Relaxed structures: Sr3SiN3

In Sr3SiN3, every Sr atom was replaced by Ca or Ba. Each began in the structure of Sr3SiN3, and the atoms and the lattice relaxed within its symmetry.

Sr3SiN3 (R-3), relaxed in HSE06 (VASP):
{"group": "R-3", "cell": {"a": 9.55, "c": 9.614}, "sites": [["N", "18f", 0.0385, 0.194, 0.6893], ["Si", "6c", 0, 0, 0.3663], ["Sr", "18f", 0.0511, 0.4369, 0.8356]]}

Ca3SiN3 (R-3), relaxed in HSE06 (VASP):
{"group": "R-3", "cell": {"a": 9.057, "c": 9.102}, "sites": [["Ca", "18f", 0.0495, 0.2807, 0.1716], ["N", "18f", 0.0413, 0.2036, 0.692], ["Si", "6c", 0, 0, 0.3675]]}

Ba3SiN3 (R-3), relaxed in PBEsol (GPAW):
{"group": "R-3", "cell": {"a": 10.028, "c": 10.455}, "sites": [["Ba", "18f", 0.0447, 0.4285, 0.8278], ["N", "18f", 0.0331, 0.1852, 0.6825], ["Si", "6c", 0, 0, 0.3328]]}

Ba3SiN3 (R-3), relaxed in r2SCAN (VASP):
{"group": "R-3", "cell": {"a": 10.076, "c": 10.63}, "sites": [["Ba", "18f", 0.0434, 0.4228, 0.8307], ["N", "18f", 0.0323, 0.1827, 0.6827], ["Si", "6c", 0, 0, 0.3281]]}

Ca3SiN3 (R-3), held on the lattice of Sr3SiN3, relaxed in HSE06 (VASP):
{"group": "R-3", "cell": {"a": 9.547, "c": 9.639}, "sites": [["Ca", "18f", 0.0413, 0.2783, 0.1904], ["N", "18f", 0.0343, 0.1944, 0.6918], ["Si", "6c", 0, 0, 0.3672]]}

Ca3SiN3 (R-3), held on the lattice of Sr3SiN3, relaxed in PBEsol (GPAW):
{"group": "R-3", "cell": {"a": 9.509, "c": 9.588}, "sites": [["Ca", "18f", 0.0413, 0.2777, 0.1887], ["N", "18f", 0.0342, 0.1963, 0.6924], ["Si", "6c", 0, 0, 0.3672]]}

Ca3SiN3 (R-3), held on the lattice of Sr3SiN3, relaxed in r2SCAN (VASP):
{"group": "R-3", "cell": {"a": 9.565, "c": 9.66}, "sites": [["Ca", "18f", 0.0417, 0.2785, 0.1891], ["N", "18f", 0.0343, 0.1945, 0.6917], ["Si", "6c", 0, 0, 0.367]]}
